Relaxed structures: Pd3CuGa2

In Pd3CuGa2, one Cu atom in 4 was replaced by Ag or Au. All runs used one cell of 24 atoms, in which the atoms and the lattice relaxed.

Pd3CuGa2 (C2/c), relaxed in r2SCAN:
{"group": "C2/c", "cell": {"a": 7.293, "b": 13.161, "c": 5.118, "beta": 134.56}, "sites": [["Cu", "4e", 0, 0.25, 0.75], ["Ga", "8f", 0.2496, 0.385, 0.2642], ["Pd", "4e", 0, 0.2499, 0.25], ["Pd", "8f", 0.2496, 0.073, 0.2227]]}

Pd3CuGa2 (C2/c), relaxed in PBEsol:
{"group": "C2/c", "cell": {"a": 7.245, "b": 13.1, "c": 5.088, "beta": 134.56}, "sites": [["Cu", "4e", 0, 0.2499, 0.75], ["Ga", "8f", 0.2493, 0.3854, 0.734], ["Pd", "4e", 0, 0.2499, 0.25], ["Pd", "8f", 0.2492, 0.0734, 0.776]]}

Ag substituting for Cu in Pd3CuGa2 (C2/c), 1 in 4, relaxed in r2SCAN:
24
Lattice="-5.1568 0 -5.2124 -5.1535 0 5.209 2.5784 6.6293 2.6062" pbc="T T T"
Ga -4.01 1.81 -2.641
Pd -4.035 4.27 -2.587
Cu -7.733 0.001 -1.305
Pd -5.233 0.001 -1.303
Pd -2.578 6.616 -1.304
Ga -6.34 1.81 0.012
Ga -1.146 1.81 0.034
Pd -3.699 2.363 0.01
Pd -6.268 4.283 0.006
Pd -1.121 4.27 -0.02
Ga -3.766 4.826 -0.008
Cu -7.731 0 1.221
Pd -5.155 0.011 1.301
Ag 0 6.629 1.303
Cu -2.578 0 1.381
Ga -3.969 1.81 2.59
Pd -1.464 2.343 2.62
Pd -6.611 2.363 2.592
Pd -4.041 4.283 2.596
Ga -6.543 4.826 2.61
Ga -1.434 4.813 2.634
Pd -5.076 0.001 3.905
Pd -3.689 2.343 5.194
Ga -3.719 4.813 5.18

Ag substituting for Cu in Pd3CuGa2 (C2/c), 1 in 4, relaxed in PBEsol:
24
Lattice="-5.1277 0 -5.1766 -5.1222 0 5.171 2.5639 6.5967 2.5883" pbc="T T T"
Ga -3.986 1.803 -2.62
Pd -4.012 4.254 -2.565
Cu -7.688 0.002 -1.298
Pd -5.201 0.004 -1.295
Pd -2.563 6.583 -1.295
Ga -6.3 1.805 0.013
Ga -1.14 1.803 0.03
Pd -3.678 2.346 0.005
Pd -6.229 4.268 -0.002
Pd -1.115 4.254 -0.025
Ga -3.739 4.799 -0.003
Pd -5.124 0.008 1.291
Ag 0.001 6.594 1.293
Ga -3.949 1.805 2.568
Pd -6.571 2.346 2.576
Pd -1.455 2.326 2.602
Pd -4.019 4.268 2.583
Ga -6.51 4.799 2.584
Ga -1.426 4.786 2.605
Cu -5.122 6.596 3.803
Pd -5.048 0.004 3.877
Cu 0.001 6.596 3.955
Pd -3.666 2.326 5.156
Ga -3.695 4.786 5.153

Ag substituting for Cu in Pd3CuGa2 (C2/c), 1 in 4, relaxed in HSE06:
24
Lattice="-5.129 0 -5.1821 -5.1776 0 5.23 2.5645 6.6893 2.591" pbc="T T T"
Ga -4.037 1.83 -2.615
Pd -4.049 4.296 -2.561
Pd -5.226 0.011 -1.278
Pd -2.571 6.664 -1.29
Ga -6.295 1.837 0.042
Ga -1.104 1.83 0.036
Pd -3.667 2.389 0.032
Pd -6.236 4.315 0.031
Pd -1.092 4.296 -0.018
Ga -3.721 4.857 0.02
Cu -7.736 0.005 1.26
Pd -5.159 0.003 1.325
Cu -5.159 6.686 1.325
Ag -0.006 6.685 1.302
Cu -2.583 0.005 1.391
Ga -4.023 1.837 2.609
Pd -6.651 2.389 2.619
Pd -1.507 2.377 2.619
Pd -4.083 4.315 2.62
Ga -6.598 4.857 2.631
Ga -1.486 4.855 2.625
Pd -5.092 0.011 3.929
Pd -3.683 2.377 5.214
Ga -3.704 4.855 5.208

Au substituting for Cu in Pd3CuGa2 (C2/c), 1 in 4, relaxed in r2SCAN:
24
Lattice="-5.1658 0 -5.2118 -5.1672 0 5.2132 2.5829 6.6223 2.6059" pbc="T T T"
Ga -3.997 1.793 -2.62
Pd -4.009 4.247 -2.547
Cu -7.75 0.005 -1.302
Pd -5.259 0.003 -1.301
Pd -2.583 6.606 -1.303
Pd -1.157 4.247 -0.058
Ga -6.378 1.807 -0.004
Ga -1.17 1.793 0.014
Pd -3.737 2.37 0.049
Pd -6.301 4.279 -0.017
Ga -3.797 4.826 0.012
Cu -7.748 0.002 1.223
Pd -5.167 0.012 1.304
Au 0 6.615 1.303
Cu -2.585 0.002 1.384
Ga -3.956 1.807 2.612
Pd -1.445 2.347 2.591
Pd -6.597 2.37 2.559
Pd -4.032 4.279 2.625
Ga -6.537 4.826 2.596
Ga -1.417 4.818 2.617
Pd -5.074 0.003 3.909
Pd -3.723 2.347 5.228
Ga -3.75 4.818 5.203

Au substituting for Cu in Pd3CuGa2 (C2/c), 1 in 4, relaxed in PBEsol:
24
Lattice="-5.1344 0 -5.175 -5.1365 0 5.1771 2.5672 6.5918 2.5875" pbc="T T T"
Ga -3.978 1.791 -2.601
Pd -3.991 4.238 -2.535
Cu -7.703 0.005 -1.292
Pd -5.225 0.004 -1.292
Pd -2.567 6.576 -1.293
Pd -1.144 4.238 -0.052
Ga -6.332 1.803 -0.001
Ga -1.157 1.791 0.014
Pd -3.709 2.351 0.039
Pd -6.258 4.265 -0.015
Ga -3.766 4.799 0.012
Cu -7.702 0.001 1.218
Pd -5.136 0.011 1.295
Au 0 6.585 1.294
Cu -2.569 0.001 1.372
Ga -3.94 1.803 2.591
Pd -1.44 2.329 2.577
Pd -6.562 2.351 2.551
Pd -4.013 4.265 2.606
Ga -6.506 4.799 2.578
Ga -1.415 4.79 2.595
Pd -5.047 0.004 3.882
Pd -3.697 2.329 5.189
Ga -3.722 4.79 5.17

Au substituting for Cu in Pd3CuGa2 (C2/c), 1 in 4, relaxed in HSE06:
24
Lattice="-5.1374 0 -5.1816 -5.1882 0 5.232 2.5687 6.6775 2.5908" pbc="T T T"
Ga -4.018 1.81 -2.593
Pd -4.026 4.274 -2.528
Pd -5.249 0.012 -1.277
Pd -2.575 6.65 -1.289
Pd -1.124 4.274 -0.05
Ga -6.335 1.833 0.022
Ga -1.132 1.81 0.014
Pd -6.269 4.309 0.01
Ga -3.752 4.853 0.037
Pd -3.703 2.39 0.067
Cu -7.75 0.005 1.261
Pd -5.169 0.009 1.327
Cu -5.169 6.676 1.327
Au -0.006 6.668 1.302
Cu -2.588 0.005 1.393
Ga -4.003 1.833 2.632
Pd -6.636 2.39 2.587
Pd -1.483 2.38 2.588
Pd -4.069 4.309 2.643
Ga -6.587 4.853 2.617
Ga -1.464 4.86 2.609
Pd -5.089 0.012 3.931
Pd -3.718 2.38 5.247
Ga -3.736 4.86 5.226
